Computed properties of IrCuO4 (Cmmm)

The starting structure is a calculated one, made by putting other elements into a structure from the Materials Project or the Crystallography Open Database and relaxing it with the learned potential PET-OMat.

r2SCAN: meta-GGA DFT (our DFT code), gave the structure
HSE06: hybrid DFT (our DFT code), relaxed for itself
PBEsol: plane-wave DFT (our DFT code), relaxed for itself
PBEsol+SOC: plane-wave DFT (VASP), at the r2SCAN geometry

Computing times, on virtual CPUs of a shared AMD EPYC server
Method | k-points | One run
r2SCAN (our DFT code) | 9×9×13 | 80 s on 1 CPU
r2SCAN (VASP) | 9×9×13 | not given
PBEsol (our DFT code) | 9×9×13 | 66 s on 1 CPU
PBEsol+SOC (VASP) | 9×9×13 | not given
r2SCAN+rVV10 (our DFT code) | 9×9×13 | 63 s on 1 CPU
HISS (our DFT code) | 7×7×11 | 49 s on 6 CPUs
HSE06 (our DFT code) | 7×7×11 | 49 s on 6 CPUs
PBEsol+DMFT (w2dynamics) | 12×8×8 | not given
One run is the wall time to compute the 6-atom cell from scratch, at fixed geometry with those k-points, plus any analysis of its bands, orbitals and charges, which differs between methods. DMFT's k-points and times are for primitive cells, which can have fewer atoms, and one run covers its bands and all the iterations of its loop.

r2SCAN tends to overstate a metal's moments. HSE06 tends to make a metal's bands too wide and its moments too large, so a GGA is often nearer to measurement. The density of states is a broadened average over interpolated bands, and can be 20% or more from the value at the Fermi level itself. The spins were started parallel, and another order may lie lower. A review of the runs doubts the density of states and spin moment per atom from HSE06 (our DFT code), as the run may have ended in a false, metastable or unconverged electronic or spin state.

{"space_group": "Cmmm (No. 65)", "abc_angstrom": [6.247, 6.339, 3.1], "angles": [90, 90, 90], "sites": [["O", "4h", 0.2027, 0, 0.5], ["O", "4i", 0, 0.307, 0], ["Cu", "2a", 0, 0, 0], ["Ir", "2c", 0, 0.5, 0.5]]}

Formation energy (eV/atom): r2SCAN gives −0.735, HSE06 gives −0.455
Spin moment per atom (μB): r2SCAN gives 0.23, HSE06 gives 0.18, PBEsol gives 0.08, PBEsol+SOC gives 0.05
Volume per atom (Å³): r2SCAN gives 10.23, HSE06 gives 10.28
Density of states at E_F (states/eV per atom): r2SCAN gives 0.43, HSE06 gives 0.17, PBEsol gives 0.70, PBEsol+SOC gives 0.73

It has no band gap in r2SCAN, and the states at the Fermi level are mainly O p, Ir d and Cu d. It has none in HSE06 either. Dynamical mean-field theory (PBEsol+DMFT in w2dynamics; U = 9.4 eV and J = 0.98 eV on Cu d; a static U of 8 eV on O p) describes the paramagnet at 600 K. Such results depend on U and J, and some true Mott insulators stay metals. The paramagnet is a Fermi liquid. It has a mass enhancement of 1.0 and no large unscreened d moment.

At 0 K, PBEsol finds no imaginary vibration at the zone centre, though the hybrid HISS in our DFT code finds it unstable, with imaginary vibration at the zone centre (down to 848i cm⁻¹).